Relaxed structures: WSiC2

Shear strain was applied to WSiC2 between [1-100] and [0001]. The strain is the decrease of the right angle between them, in hundredths of a radian. Indices refer to the conventional cell of the ordered crystal (P3m1). Only the atoms relaxed in the strained cells.

WSiC2 (P3m1), +1.5% shear strain between [1-100] and [0001], relaxed in PBEsol (GPAW):
{"group": "Cm", "cell": {"a": 5.359, "b": 3.094, "c": 11.076, "beta": 90.86}, "sites": [["C", "2a", 0.0032, 0, 0.2238], ["C", "2a", 0.1592, 0.5, 0.4927], ["C", "2a", 0.1693, 0.5, 0.9971], ["C", "2a", 0.3317, 0, 0.7682], ["Si", "2a", 0.004, 0, 0.0516], ["Si", "2a", 0.1664, 0.5, 0.8231], ["W", "2a", 0.1702, 0.5, 0.3124], ["W", "2a", 0.3294, 0, 0.5791]]}

WSiC2 (P3m1), +3% shear strain between [1-100] and [0001], relaxed in PBEsol (GPAW):
{"group": "Cm", "cell": {"a": 5.36, "b": 3.094, "c": 11.077, "beta": 91.72}, "sites": [["C", "2a", 0.0064, 0, 0.2239], ["C", "2a", 0.1522, 0.5, 0.4924], ["C", "2a", 0.1718, 0.5, 0.9972], ["C", "2a", 0.3299, 0, 0.7682], ["Si", "2a", 0.0078, 0, 0.0517], ["Si", "2a", 0.1661, 0.5, 0.8231], ["W", "2a", 0.1736, 0.5, 0.3125], ["W", "2a", 0.3257, 0, 0.579]]}

WSiC2 (P3m1), +4.5% shear strain between [1-100] and [0001], relaxed in PBEsol (GPAW):
{"group": "Cm", "cell": {"a": 5.36, "b": 3.094, "c": 11.078, "beta": 92.58}, "sites": [["C", "2a", 0.0096, 0, 0.224], ["C", "2a", 0.145, 0.5, 0.4921], ["C", "2a", 0.1744, 0.5, 0.9973], ["C", "2a", 0.3282, 0, 0.7682], ["Si", "2a", 0.0117, 0, 0.0519], ["Si", "2a", 0.1659, 0.5, 0.823], ["W", "2a", 0.1767, 0.5, 0.3129], ["W", "2a", 0.3217, 0, 0.5787]]}
